Crystal record: ScVAs2 (R-3m)

The starting structure is that of ScN (Fm-3m), with N replaced by As and half of the Sc replaced by V in one ordered arrangement.

How was it computed?
The geometry is from PBEsol (VASP, 500 eV cutoff) under symmetry constraints. Single-point runs followed with r2SCAN (VASP). Values from the machine-learned potential PET-OMat-S follow a separate relaxation.

Computing times, on virtual CPUs of a shared server
Method | k-points | One run
PBEsol (VASP) | 12×12×12 | 4.4 min on 1 CPU
r2SCAN (VASP) | 12×12×12 | 3.7 min on 4 CPUs
PET-OMat-S | n/a | under 1 s on 1 CPU
One run is the wall time to compute the 4-atom cell from scratch, at fixed geometry with those k-points, plus any analysis of its bands, orbitals and charges, which differs between methods.

A machine-learned potential finds that this structure, once disturbed, distorts and gains at least 18 meV per atom. Bulk ScVAs2 was computed with parallel spins. At its relaxed geometry under PBEsol, the lower of two antiparallel starts ends within 15 meV per magnetic atom, so the true order is left open. The k-mesh alone can make changes of about 3% in the density of states, so its trend here is hardly resolved.

What does the calculation predict?
Property | PBEsol | PET-OMat-S | r2SCAN
Formation energy (eV/atom) | −0.796 | −0.754 | n/a
Spin moment per atom (μB) | 0.39 | n/a | 0.48
Volume per atom (Å³) | 17.72 | 18.17 | n/a
Bulk modulus (GPa) | n/a | 91 | n/a

It has no band gap in PBEsol, and the states at the Fermi level are mainly V d.

What is known of its stability?
At 0 K, PET-OMat-S finds it unstable, with imaginary vibration in a supercell of 32 atoms (down to 111i cm⁻¹).

Where are the atoms?
The crystal is trigonal (R-3m). Its primitive cell in JSON:
{"lattice_angstrom": [[3.7209, 0.0, 0.0], [1.8605, 3.2224, 0.0], [-1.8605, -1.0741, 5.911]], "species": ["Sc", "V", "As", "As"], "fractional": [[0.5, 0.5, 0.5], [0.0, 0.0, 0.0], [0.7428, 0.7428, 0.2283], [0.2572, 0.2572, 0.7717]]}